BaCu2SiS4 (I-42m)

This crystal was modelled from SrCu2SiS4 (I-42m) by replacing Sr by Ba.

Structure relaxed by r2SCAN in our DFT code. Also run on that structure: the hybrid HSE06 (VASP) and PBEsol+D3+SOC (GPAW). Relaxed separately: PBEsol (our DFT code).

Computing times, on virtual CPUs of a shared AMD EPYC server
Method | k-points | One run
r2SCAN (our DFT code) | 6×6×6 | 62 s on 1 CPU
PBEsol (our DFT code) | 6×6×6 | 34 s on 1 CPU
PBEsol+D3+SOC (GPAW) | 6×6×6 | not given
rSCAN (GPAW) | 6×6×6 | not given
mTASK (VASP) | 6×6×6 | not given
HSE06 (VASP) | 3×3×3 | not given
One run is the wall time to compute the 8-atom cell from scratch, at fixed geometry with those k-points, plus any analysis of its bands, orbitals and charges, which differs between methods.

A machine-learned potential finds that this structure, once disturbed, distorts and gains at least 36 meV per atom. The formation energy's elemental references include the S8 molecule.

The crystal is tetragonal, I-42m (No. 121), with a = 6.300 Å, c = 8.376 Å. Its sites are Si 2b (0, 0, 1/2); S 8i (0.190, 0.190, 0.345); Cu 4d (0, 1/2, 1/4); Ba 2a (0, 0, 0). Ba has 8 S at 3.05 to 3.35 Å; Si has 4 S at 2.13 Å; Cu has 4 S at 2.43 Å.

Band gap (eV): r2SCAN gives 1.56, HSE06 gives 2.48, PBEsol gives 1.15, PBEsol+D3+SOC gives 1.08
Formation energy (eV/atom): r2SCAN gives −1.059, PBEsol gives −0.929
Volume per atom (Å³): r2SCAN gives 20.78, PBEsol gives 20.07
Mean static permittivity: r2SCAN gives 10.2
Bulk modulus (GPa): PBEsol gives 68
Harmonic-mean electron mass (m_e): r2SCAN gives 0.282, PBEsol gives 0.256
Harmonic-mean hole mass (m_e): r2SCAN gives 0.83, PBEsol gives 0.79
Mean electronic permittivity: r2SCAN gives 6.34
Shear modulus (GPa): PBEsol gives 19
Debye temperature from elasticity (K): PBEsol gives 260
Highest TO phonon at Γ (cm⁻¹): r2SCAN gives 513, PBEsol gives 511

In r2SCAN the gap is indirect; the valence edge is mainly S p and Cu d; the conduction edge is mainly Cu s and S s.

At 0 K, r2SCAN finds no imaginary vibration at the zone centre, though the machine-learned potential PET-MAD-S 1.6 finds it unstable against strain.